Fe2Ni3 (R-3m)

The starting structure is that of Ni (Fm-3m), with 2/5 of the Ni replaced by Fe in one ordered arrangement.

How was it computed?
VASP relaxed the cell in LDA, with PBE PAW potentials (Fe, Ni), a 450 eV cutoff, Gaussian smearing of 0.1 eV. That geometry also served for r2SCAN+rVV10 (VASP). A copy was also relaxed with the machine-learned potential PET-OMat-S.

Computing times, on virtual CPUs of a shared server
Method | k-points | One run
LDA (VASP) | 17×17×17 | 3.1 min on 12 CPUs
r2SCAN+rVV10 (VASP) | 17×17×17 | 10 min on 16 CPUs
PET-OMat-S | n/a | under 1 s on 1 CPU
One run is the wall time to compute the 5-atom cell from scratch, at fixed geometry with those k-points, plus any analysis of its bands, orbitals and charges, which differs between methods.

The density of states is a broadened average over interpolated bands, and can be 20% or more from the value at the Fermi level itself. The spins were started parallel, and another order may lie lower.

Where are the atoms?
Trigonal, R-3m (No. 166, hexagonal axes), with a = 2.404 Å, c = 29.523 Å
Fe 6c (0, 0, 0.1980)
Ni 3a (0, 0, 0), 6c (0, 0, 0.4010)

What does the calculation predict?
Method | Formation energy (eV/atom) | Spin moment per atom (μB) | Volume per atom (Å³) | Density of states at E_F (states/eV per atom)
LDA | −0.024 | 0.12 | 9.85 | 1.72
PET-OMat-S | 0.014 | n/a | 11.14 | n/a
r2SCAN+rVV10 | n/a | 1.45 | n/a | 0.93

It has no band gap in LDA, and the states at the Fermi level are mainly Ni d and Fe d. In Quantum ESPRESSO, LDA gives a spin moment per atom of 0.17 μB.

What has been measured?
The measured saturation moment per atom is 1.5 μB (quoted by Paradezhenko et al., 2021; on samples of about this composition whose sites are disordered; it includes the orbital moment), while LDA gives 0.12 μB.

What is known of its stability?
At 0 K, PET-OMat-S finds it unstable against strain.